Crystal record: Ta2Nb2AsP3 (C2)

The starting structure is that of NbP (I4_1md), with 1/4 of the P replaced by As and 1/2 of the Nb replaced by Ta in one ordered arrangement.

Structure relaxed by PBEsol in the program GPAW. Relaxed separately: the machine-learned potential PET-MAD-S 1.6.

Computing times, on virtual CPUs of a shared server
Method | k-points | One run
PBEsol (GPAW) | 6×6×6 | 3 min on 2 CPUs
LAK (VASP) | 6×6×6 | not given
PET-MAD-S 1.6 | n/a | under 1 s on 1 CPU
One run is the wall time to compute the 8-atom cell from scratch, at fixed geometry with those k-points, plus any analysis of its bands, orbitals and charges, which differs between methods.

The formation energy's elemental references include orthorhombic P.

The crystal is monoclinic (C2). Its primitive cell in extended XYZ format, in Å:
8
Lattice="-5.6812 2.3673 0.0013 5.6812 2.3673 0.0013 0 -0.0161 -4.7345" pbc="T T T"
P -4.756 2.367 0.001
P -1.905 3.556 -1.191
P -1.905 1.163 -3.54
As 0.958 2.359 -2.366
Nb -2.813 1.206 -1.157
Nb -2.813 3.512 -3.575
Ta -0.028 2.367 0.001
Ta 5.656 2.359 -2.366

Ta has 2 As at 2.56 and 4 P at 2.51 to 2.55 Å; Nb has 1 As at 2.57 and 5 P at 2.52 to 2.55 Å.

Property | Method and value
Formation energy (eV/atom) | PBEsol gives −0.963, PET-MAD-S 1.6 gives −0.966
Volume per atom (Å³) | PBEsol gives 15.92, PET-MAD-S 1.6 gives 16.25
Bulk modulus (GPa) | PET-MAD-S 1.6 gives 168

It has no band gap in PBEsol.

At 0 K, PET-MAD-S 1.6 finds no imaginary vibration in a supercell of 64 atoms.